Relaxed structures: SiSe2

The crystal structure of SiSe2 was changed from Ibam to octahedral (1T), I-42d, P21/c or pyrite. The composition was held, and the atoms and the lattice relaxed within each structure's symmetry.

SiSe2 (I-42d), relaxed in PBE+D3(BJ) (VASP):
{"group": "I-42d", "cell": {"a": 5.683, "c": 9.27}, "sites": [["Se", "8d", 0.2438, 0.75, 0.125], ["Si", "4a", 0, 0, 0]]}

SiSe2 (P21/c), relaxed in PBE+D3(BJ) (VASP):
{"group": "P2_1/c", "cell": {"a": 6.414, "b": 8.056, "c": 6.147, "beta": 103.62}, "sites": [["Se", "4e", 0.2389, 0.6139, 0.5083], ["Se", "4e", 0.2625, 0.1282, 0.5059], ["Si", "4e", 0.1264, 0.1351, 0.1253]]}
